Relaxed structures: Y2In5Sn

One point defect at a time was put into Y2In5Sn: In-on-Sn antisite; O interstitial. The perfect cell has 32 atoms. Its lattice was held, and the atoms relaxed.

Y2In5Sn (Pbam), relaxed in r2SCAN:
{"group": "Pbam", "cell": {"a": 6.637, "b": 13.066, "c": 4.596}, "sites": [["In", "2b", 0, 0, 0.5], ["In", "4g", 0.2369, 0.129, 0], ["In", "4h", 0.0107, 0.7511, 0.5], ["Sn", "2d", 0, 0.5, 0.5], ["Y", "4g", 0.2378, 0.379, 0]]}

Y2In5Sn (Pbam), relaxed in PBEsol:
{"group": "Pbam", "cell": {"a": 6.533, "b": 12.965, "c": 4.551}, "sites": [["In", "2b", 0, 0, 0.5], ["In", "4g", 0.2374, 0.1286, 0], ["In", "4h", 0.0105, 0.751, 0.5], ["Sn", "2d", 0, 0.5, 0.5], ["Y", "4g", 0.2383, 0.3787, 0]]}

Y2In5Sn (Pbam), relaxed in r2SCAN+D3(BJ)-ATM:
{"group": "Pbam", "cell": {"a": 6.596, "b": 13.012, "c": 4.576}, "sites": [["In", "2b", 0, 0, 0.5], ["In", "4g", 0.237, 0.1289, 0], ["In", "4h", 0.0106, 0.7512, 0.5], ["Sn", "2d", 0, 0.5, 0.5], ["Y", "4g", 0.238, 0.3788, 0]]}

A neutral In-on-Sn antisite in Y2In5Sn (Pbam), 32-atom cell, relaxed in r2SCAN:
{"group": "C2/m", "cell": {"a": 13.274, "b": 9.193, "c": 13.066, "beta": 90.0}, "sites": [["In", "2a", 0, 0, 0], ["In", "2b", 0, 0.5, 0], ["In", "2c", 0, 0, 0.5], ["In", "4i", 0.0037, 0, 0.7494], ["In", "4i", 0.0053, 0.5, 0.7518], ["In", "4i", 0.2457, 0, 0.2517], ["In", "4i", 0.2462, 0.5, 0.2513], ["In", "4i", 0.2473, 0, 0.4987], ["In", "8j", 0.1189, 0.2494, 0.1287], ["In", "8j", 0.1289, 0.2485, 0.6275], ["Sn", "2d", 0, 0.5, 0.5], ["Sn", "4i", 0.25, 0, 0.0001], ["Y", "8j", 0.1211, 0.2534, 0.3775], ["Y", "8j", 0.1307, 0.2498, 0.8786]]}

A neutral In-on-Sn antisite in Y2In5Sn (Pbam), 32-atom cell, relaxed in PBEsol:
{"group": "C2/m", "cell": {"a": 13.066, "b": 9.101, "c": 12.965, "beta": 90.0}, "sites": [["In", "2a", 0, 0, 0], ["In", "2b", 0, 0.5, 0], ["In", "2c", 0, 0, 0.5], ["In", "4i", 0.0037, 0, 0.7494], ["In", "4i", 0.0051, 0.5, 0.7516], ["In", "4i", 0.2458, 0, 0.2515], ["In", "4i", 0.2461, 0.5, 0.251], ["In", "4i", 0.2476, 0, 0.4987], ["In", "8j", 0.1191, 0.2495, 0.1284], ["In", "8j", 0.1289, 0.2486, 0.6273], ["Sn", "2d", 0, 0.5, 0.5], ["Sn", "4i", 0.25, 0.5, 0.9998], ["Y", "8j", 0.1212, 0.2532, 0.3774], ["Y", "8j", 0.1305, 0.2498, 0.8784]]}

A neutral In-on-Sn antisite in Y2In5Sn (Pbam), 32-atom cell, relaxed in r2SCAN+D3(BJ)-ATM:
{"group": "C2/m", "cell": {"a": 13.192, "b": 9.153, "c": 13.012, "beta": 90.0}, "sites": [["In", "2a", 0, 0, 0], ["In", "2b", 0, 0.5, 0], ["In", "2c", 0, 0, 0.5], ["In", "4i", 0.0037, 0, 0.7495], ["In", "4i", 0.0052, 0.5, 0.7518], ["In", "4i", 0.2458, 0, 0.2517], ["In", "4i", 0.2462, 0.5, 0.2513], ["In", "4i", 0.2474, 0, 0.4987], ["In", "8j", 0.119, 0.2494, 0.1286], ["In", "8j", 0.1289, 0.2485, 0.6274], ["Sn", "2d", 0, 0.5, 0.5], ["Sn", "4i", 0.25, 0, 0.0001], ["Y", "8j", 0.1211, 0.2533, 0.3774], ["Y", "8j", 0.1306, 0.2498, 0.8784]]}

A neutral O interstitial in Y2In5Sn (Pbam), 32-atom cell, relaxed in r2SCAN:
33
Lattice="-6.6372 0 -4.5963 6.6372 0 -4.5963 0 -13.066 0" pbc="T T T"
In 0.045 -13.035 -6.93
In -0.129 -9.824 -6.872
In 3.192 -9.81 -6.871
Sn -0.105 -6.593 -6.851
In 3.231 -6.55 -6.89
In 0.053 -3.258 -6.887
Sn -3.297 -0.01 -6.855
Sn 3.34 -0.01 -6.877
In 3.291 -3.367 -6.74
Y -1.753 -11.455 -4.568
Y 4.838 -11.487 -4.568
In -5.083 -11.411 -4.568
In 1.538 -11.407 -4.568
Y -5.121 -8.186 -4.568
In -1.821 -8.217 -4.568
Y 1.532 -8.169 -4.568
In 4.815 -8.24 -4.568
In -5.079 -4.98 -4.568
Y 4.959 -4.989 -4.568
Y -1.67 -4.884 -4.568
In 1.608 -4.931 -4.568
O -2.977 -3.003 -4.568
In 5.11 -1.686 -4.568
Y -4.811 -1.646 -4.568
Y 1.784 -1.588 -4.568
In -1.349 -1.511 -4.568
In 3.291 -3.367 -2.395
In -0.129 -9.824 -2.264
In 3.192 -9.81 -2.265
Sn -0.105 -6.593 -2.285
In 0.045 -13.035 -2.206
In 3.231 -6.55 -2.246
In 0.054 -3.258 -2.248

A neutral O interstitial in Y2In5Sn (Pbam), 32-atom cell, relaxed in PBEsol:
33
Lattice="-6.5328 0 -4.5506 6.5328 0 -4.5506 0 -12.9646 0" pbc="T T T"
In 0.04 -12.932 -6.851
In -0.119 -9.745 -6.802
In 3.148 -9.731 -6.805
Sn -0.097 -6.542 -6.778
In 3.187 -6.495 -6.816
In 0.047 -3.237 -6.81
Sn -3.247 -0.018 -6.787
Sn 3.286 -0.018 -6.808
In 3.268 -3.312 -6.652
Y -1.723 -11.371 -4.522
Y 4.773 -11.398 -4.522
In -4.997 -11.317 -4.522
In 1.523 -11.316 -4.522
In -1.779 -8.151 -4.522
In 4.747 -8.174 -4.522
Y -5.035 -8.111 -4.522
Y 1.515 -8.103 -4.522
Y 4.903 -4.952 -4.522
In -4.985 -4.936 -4.522
Y -1.635 -4.861 -4.522
In 1.596 -4.89 -4.522
O -3.025 -3.059 -4.522
In 5.02 -1.661 -4.522
Y -4.773 -1.621 -4.522
Y 1.734 -1.568 -4.522
In -1.373 -1.521 -4.522
In 3.268 -3.312 -2.392
Sn -0.097 -6.542 -2.267
In 0.04 -12.932 -2.194
In -0.119 -9.745 -2.243
In 3.148 -9.731 -2.24
In 3.187 -6.495 -2.229
In 0.047 -3.237 -2.235

A neutral O interstitial in Y2In5Sn (Pbam), 32-atom cell, relaxed in r2SCAN+D3(BJ)-ATM:
33
Lattice="-6.5959 0 -4.5764 6.5959 0 -4.5764 0 -13.0121 0" pbc="T T T"
In 0.041 -12.982 -6.895
In 3.214 -6.522 -6.859
In 0.05 -3.245 -6.856
In -0.125 -9.784 -6.842
In 3.175 -9.768 -6.841
Sn -0.101 -6.566 -6.823
Sn -3.278 -0.013 -6.825
Sn 3.318 -0.013 -6.848
In 3.275 -3.348 -6.714
In -5.051 -11.362 -4.548
Y -1.742 -11.407 -4.548
In 1.53 -11.361 -4.548
Y 4.811 -11.438 -4.548
Y -5.086 -8.15 -4.548
In -1.805 -8.183 -4.548
In 4.79 -8.204 -4.548
Y 1.526 -8.135 -4.548
In -5.043 -4.957 -4.548
Y 4.931 -4.965 -4.548
Y -1.651 -4.873 -4.548
In 1.604 -4.91 -4.548
O -2.976 -3.003 -4.548
In 5.071 -1.678 -4.548
Y -4.802 -1.632 -4.548
Y 1.768 -1.583 -4.548
In -1.351 -1.508 -4.548
In 3.275 -3.348 -2.383
In -0.125 -9.784 -2.254
In 3.175 -9.768 -2.255
Sn -0.101 -6.566 -2.273
In 0.041 -12.982 -2.201
In 3.214 -6.522 -2.237
In 0.05 -3.245 -2.241
